Relaxed structures: Ta3Ge4Si2

Shear strain was applied to Ta3Ge4Si2 between [010] and [001]. The strain is the decrease of the right angle between them, in hundredths of a radian. Indices refer to the conventional cell of the ordered crystal (C2). On the hexagonal axes of the simpler crystal in which Si and Ge aren't told apart, [001] is of the type <0001> and [010] is of the type <11-20>. Only the atoms relaxed in the strained cells.

Ta3Ge4Si2 (C2), relaxed in r2SCAN (VASP):
{"group": "C2", "cell": {"a": 8.504, "b": 4.91, "c": 6.68, "beta": 90.16}, "sites": [["Ge", "4c", 0.0804, 0.7563, 0.6679], ["Ge", "4c", 0.1631, 0.0039, 0.0051], ["Si", "4c", 0.0773, 0.2429, 0.3373], ["Ta", "2a", 0, 0.4952, 0], ["Ta", "4c", 0.2482, 0.2493, 0.6631]]}

Ta3Ge4Si2 (C2), relaxed in rev-vdW-DF2 (CP2K):
{"group": "C2", "cell": {"a": 8.583, "b": 4.956, "c": 6.74, "beta": 90.15}, "sites": [["Ge", "4c", 0.0812, 0.7543, 0.6683], ["Ge", "4c", 0.1648, 0.0042, 0.0058], ["Si", "4c", 0.0779, 0.2461, 0.3379], ["Ta", "2a", 0, 0.4936, 0], ["Ta", "4c", 0.248, 0.2486, 0.6623]]}

Ta3Ge4Si2 (C2), +0.75% shear strain between [010] and [001], relaxed in r2SCAN (VASP):
9
Lattice="-2.4549 -0.0202 4.252 2.4548 -0.0019 4.252 0.0252 6.6807 -0.0008" pbc="T T T"
Ge 0.02 0.03 1.384
Ta -1.226 2.24 2.142
Ge 1.263 2.214 3.57
Si -1.243 4.413 3.595
Ta -0.024 -0.011 4.249
Si -1.257 2.236 4.911
Ge 1.278 4.454 4.937
Ta -1.211 4.409 6.364
Ge 0.044 6.628 7.112

Ta3Ge4Si2 (C2), +0.75% shear strain between [010] and [001], relaxed in PBEsol (GPAW):
9
Lattice="-2.4428 -0.0197 4.2327 2.4427 -0.0013 4.2327 0.025 6.6801 0" pbc="T T T"
Ge 0.018 0.028 1.38
Ta -1.221 2.238 2.131
Ge 1.252 2.214 3.549
Si -1.23 4.414 3.574
Ta -0.023 -0.01 4.229
Si -1.245 2.236 4.895
Ge 1.268 4.454 4.92
Ta -1.206 4.412 6.338
Ge 0.043 6.63 7.077

Ta3Ge4Si2 (C2), +0.75% shear strain between [010] and [001], relaxed in rev-vdW-DF2 (CP2K):
9
Lattice="-2.4781 -0.0201 4.2915 2.478 -0.0016 4.2915 0.0254 6.7396 -0.0004" pbc="T T T"
Ge 0.021 0.035 1.411
Ta -1.241 2.266 2.165
Ge 1.265 2.231 3.597
Si -1.239 4.448 3.625
Ta -0.032 -0.011 4.287
Si -1.253 2.26 4.962
Ge 1.281 4.496 4.99
Ta -1.226 4.443 6.421
Ge 0.046 6.682 7.165

Ta3Ge4Si2 (C2), +1.5% shear strain between [010] and [001], relaxed in r2SCAN (VASP):
9
Lattice="-2.4549 -0.0294 4.252 2.4547 0.0073 4.252 0.0503 6.6807 -0.0008" pbc="T T T"
Ge 0.02 0.03 1.38
Ta -1.221 2.236 2.144
Ge 1.268 2.218 3.572
Si -1.223 4.408 3.597
Ta -0.024 -0.01 4.245
Si -1.251 2.232 4.913
Ge 1.299 4.458 4.939
Ta -1.191 4.405 6.366
Ge 0.069 6.628 7.109

Ta3Ge4Si2 (C2), +1.5% shear strain between [010] and [001], relaxed in PBEsol (GPAW):
9
Lattice="-2.4429 -0.0288 4.2327 2.4427 0.0078 4.2327 0.0501 6.6801 0" pbc="T T T"
Ge 0.018 0.028 1.376
Ge 1.256 2.218 3.551
Si -1.209 4.409 3.576
Ta -0.023 -0.01 4.225
Si -1.24 2.232 4.897
Ge 1.289 4.459 4.922
Ta -1.186 4.408 6.34
Ta 1.226 2.241 6.366
Ge 0.067 6.63 7.073

Ta3Ge4Si2 (C2), +2.25% shear strain between [010] and [001], relaxed in r2SCAN (VASP):
9
Lattice="-2.4549 -0.0385 4.252 2.4547 0.0164 4.252 0.0755 6.6807 -0.0008" pbc="T T T"
Ge 0.02 0.03 1.377
Ge 1.273 2.223 3.573
Si -1.204 4.404 3.599
Ta -0.024 -0.01 4.242
Si -1.245 2.227 4.914
Ge 1.319 4.463 4.941
Ta 1.239 2.248 6.398
Ta -1.171 4.4 6.368
Ge 0.093 6.628 7.106

Ta3Ge4Si2 (C2), +2.25% shear strain between [010] and [001], relaxed in PBEsol (GPAW):
9
Lattice="-2.4429 -0.038 4.2327 2.4427 0.017 4.2327 0.0752 6.6801 0" pbc="T T T"
Ge 0.018 0.028 1.372
Ge 1.261 2.223 3.553
Si -1.189 4.404 3.578
Ta -0.023 -0.01 4.221
Si -1.234 2.227 4.899
Ge 1.309 4.463 4.924
Ta -1.165 4.403 6.342
Ta 1.231 2.246 6.368
Ge 0.092 6.63 7.069

Ta3Ge4Si2 (C2), +2.25% shear strain between [010] and [001], relaxed in rev-vdW-DF2 (CP2K):
9
Lattice="-2.4781 -0.0386 4.2915 2.4779 0.0169 4.2915 0.0762 6.7396 -0.0004" pbc="T T T"
Ge 0.022 0.035 1.403
Ge 1.275 2.24 3.6
Si -1.199 4.439 3.628
Ta -0.032 -0.01 4.279
Si -1.241 2.251 4.966
Ge 1.322 4.505 4.994
Ta -1.185 4.434 6.425
Ta 1.247 2.274 6.46
Ge 0.096 6.682 7.157
